Relaxed structures: WGeSi

In WGeSi, one Ge atom in 12 was replaced by As, In or Sb. All runs used one cell of 36 atoms, in which the atoms and the lattice relaxed.

As substituting for Ge in WGeSi (C2/m), 1 in 12, relaxed in r2SCAN:
36
Lattice="1.8189 4.8986 6.0722 1.8189 -4.8986 6.0722 8.6325 0 0.0118" pbc="T T T"
As 5.511 0 0.546
W 7.99 0 1.574
Si 6.177 -1.65 2.609
Si 1.857 0 2.582
Si 6.177 1.65 2.609
Si 8.595 -1.628 3.497
Si 4.28 0 3.506
Si 8.595 1.628 3.497
W 6.769 -3.279 4.53
W 2.452 -1.631 4.502
W 6.766 0 4.51
W 2.452 1.631 4.502
W 6.769 3.279 4.53
Ge 9.26 -3.247 5.529
Ge 4.929 -1.633 5.538
Ge 9.246 0 5.542
Ge 4.929 1.633 5.538
Ge 9.26 3.247 5.529
Ge 3.025 -3.265 6.618
Ge 7.343 -1.624 6.621
Ge 3.027 0 6.612
Ge 7.343 1.624 6.621
Ge 3.025 3.265 6.618
W 5.524 -3.28 7.637
W 9.819 -1.635 7.65
W 5.501 0 7.645
W 9.819 1.635 7.65
W 5.524 3.28 7.637
Si 3.672 -1.63 8.657
Si 7.992 0 8.665
Si 3.672 1.63 8.657
Si 6.092 -1.637 9.562
Si 10.416 0 9.569
Si 6.092 1.637 9.562
W 4.259 0 10.577
Ge 6.709 0 11.586

As substituting for Ge in WGeSi (C2/m), 1 in 12, relaxed in PBEsol:
36
Lattice="1.8327 4.8802 6.0507 1.8327 -4.8802 6.0507 8.6379 0 0.0299" pbc="T T T"
As 5.52 0 0.553
W 7.997 0 1.583
Si 6.181 -1.643 2.606
Si 1.858 0 2.57
Si 6.181 1.643 2.606
Si 8.611 -1.622 3.505
Si 4.295 0 3.504
Si 8.611 1.622 3.505
W 6.783 -3.267 4.526
W 2.463 -1.625 4.488
W 6.78 0 4.506
W 2.463 1.625 4.488
W 6.783 3.267 4.526
Ge 9.273 -3.236 5.529
Ge 4.94 -1.627 5.527
Ge 9.261 0 5.541
Ge 4.94 1.627 5.527
Ge 9.273 3.236 5.529
Ge 3.043 -3.252 6.594
Ge 7.365 -1.619 6.607
Ge 3.045 0 6.588
Ge 7.365 1.619 6.607
Ge 3.043 3.252 6.594
W 5.542 -3.268 7.616
W 9.841 -1.628 7.638
W 5.52 0 7.624
W 9.841 1.628 7.638
W 5.542 3.268 7.616
Si 3.689 -1.624 8.624
Si 8.01 0 8.641
Si 3.689 1.624 8.624
Si 6.12 -1.63 9.54
Si 6.12 1.63 9.54
Si 10.447 0 9.556
W 4.286 0 10.543
Ge 6.738 0 11.557

In substituting for Ge in WGeSi (C2/m), 1 in 12, relaxed in r2SCAN:
36
Lattice="1.8408 4.9144 6.091 1.8408 -4.9144 6.091 8.679 0 0.0291" pbc="T T T"
In 5.595 0 0.559
W 8.112 0 1.625
Si 6.223 -1.645 2.627
Si 1.871 0 2.6
Si 6.223 1.645 2.627
Si 8.656 -1.638 3.526
Si 4.307 0 3.488
Si 8.656 1.638 3.526
W 6.793 -3.241 4.489
W 2.47 -1.634 4.532
W 2.47 1.634 4.532
W 6.793 3.241 4.489
W 6.811 0 4.552
Ge 9.328 -3.256 5.564
Ge 4.957 -1.632 5.556
Ge 9.3 0 5.579
Ge 4.957 1.632 5.556
Ge 9.328 3.256 5.564
Ge 3.059 -3.271 6.642
Ge 3.054 0 6.638
Ge 3.059 3.271 6.642
Ge 7.389 -1.652 6.653
Ge 7.389 1.652 6.653
W 5.491 -3.229 7.695
W 9.891 -1.629 7.687
W 5.553 0 7.666
W 9.891 1.629 7.687
W 5.491 3.229 7.695
Si 3.711 -1.634 8.684
Si 8.044 0 8.685
Si 3.711 1.634 8.684
Si 6.147 -1.633 9.602
Si 10.475 0 9.625
Si 6.147 1.633 9.602
W 4.326 0 10.617
Ge 6.811 0 11.652

In substituting for Ge in WGeSi (C2/m), 1 in 12, relaxed in PBEsol:
36
Lattice="1.8517 4.8933 6.0722 1.8517 -4.8933 6.0722 8.6801 0 0.0443" pbc="T T T"
In 5.594 0 0.564
W 8.112 0 1.632
Si 6.223 -1.638 2.621
Si 1.873 0 2.588
Si 6.223 1.638 2.621
Si 8.667 -1.631 3.533
Si 4.318 0 3.49
Si 8.667 1.631 3.533
W 6.803 -3.227 4.485
W 2.48 -1.626 4.519
W 6.821 0 4.547
W 2.48 1.626 4.519
W 6.803 3.227 4.485
Ge 4.966 -1.626 5.548
Ge 4.966 1.626 5.548
Ge 9.336 -3.242 5.563
Ge 9.308 0 5.577
Ge 9.336 3.242 5.563
Ge 3.074 -3.257 6.62
Ge 7.405 -1.643 6.639
Ge 3.069 0 6.616
Ge 7.405 1.643 6.639
Ge 3.074 3.257 6.62
W 5.566 0 7.648
W 5.506 -3.215 7.677
W 9.905 -1.622 7.676
W 9.905 1.622 7.676
W 5.506 3.215 7.677
Si 3.72 -1.626 8.655
Si 8.057 0 8.664
Si 3.72 1.626 8.655
Si 6.17 -1.627 9.584
Si 10.498 0 9.614
Si 6.17 1.627 9.584
W 4.344 0 10.587
Ge 6.83 0 11.626

Sb substituting for Ge in WGeSi (C2/m), 1 in 12, relaxed in r2SCAN:
36
Lattice="1.8255 4.9178 6.1031 1.8255 -4.9178 6.1031 8.666 0 0.0114" pbc="T T T"
Sb 5.567 0 0.547
W 8.068 0 1.604
Si 6.209 -1.675 2.643
Si 1.87 0 2.603
Si 6.209 1.675 2.643
Si 8.634 -1.633 3.513
Si 4.291 0 3.52
Si 8.634 1.633 3.513
W 6.785 -3.272 4.52
W 2.466 -1.635 4.526
W 6.794 0 4.533
W 2.466 1.635 4.526
W 6.785 3.272 4.52
Ge 9.323 -3.23 5.538
Ge 9.323 3.23 5.538
Ge 4.945 -1.634 5.568
Ge 9.285 0 5.571
Ge 4.945 1.634 5.568
Ge 3.035 0 6.646
Ge 3.036 -3.272 6.657
Ge 7.364 -1.621 6.654
Ge 7.364 1.621 6.654
Ge 3.036 3.272 6.657
W 5.503 -3.259 7.695
W 9.854 -1.639 7.689
W 5.521 0 7.686
W 9.854 1.639 7.689
W 5.503 3.259 7.695
Si 3.682 -1.632 8.702
Si 8.019 0 8.703
Si 3.682 1.632 8.702
Si 6.109 -1.641 9.611
Si 10.45 0 9.608
Si 6.109 1.641 9.611
W 4.273 0 10.629
Ge 6.715 0 11.635

Sb substituting for Ge in WGeSi (C2/m), 1 in 12, relaxed in PBEsol:
36
Lattice="1.8396 4.8979 6.081 1.8396 -4.8979 6.081 8.6739 0 0.0289" pbc="T T T"
Sb 5.576 0 0.555
W 8.077 0 1.611
Si 6.215 -1.669 2.64
Si 1.872 0 2.59
Si 6.215 1.669 2.64
Si 8.653 -1.625 3.519
Si 4.308 0 3.518
Si 8.653 1.625 3.519
W 6.8 -3.258 4.515
W 2.478 -1.628 4.512
W 6.809 0 4.528
W 2.478 1.628 4.512
W 6.8 3.258 4.515
Ge 9.34 -3.217 5.536
Ge 9.34 3.217 5.536
Ge 4.958 -1.628 5.557
Ge 9.302 0 5.568
Ge 4.958 1.628 5.557
Ge 3.055 -3.258 6.632
Ge 7.388 -1.616 6.638
Ge 3.054 0 6.621
Ge 7.388 1.616 6.638
Ge 3.055 3.258 6.632
W 5.522 -3.245 7.673
W 9.878 -1.632 7.676
W 5.541 0 7.664
W 9.878 1.632 7.676
W 5.522 3.245 7.673
Si 3.698 -1.625 8.668
Si 8.039 0 8.678
Si 3.698 1.625 8.668
Si 6.139 -1.634 9.588
Si 10.484 0 9.595
Si 6.139 1.634 9.588
W 4.299 0 10.594
Ge 6.744 0 11.605
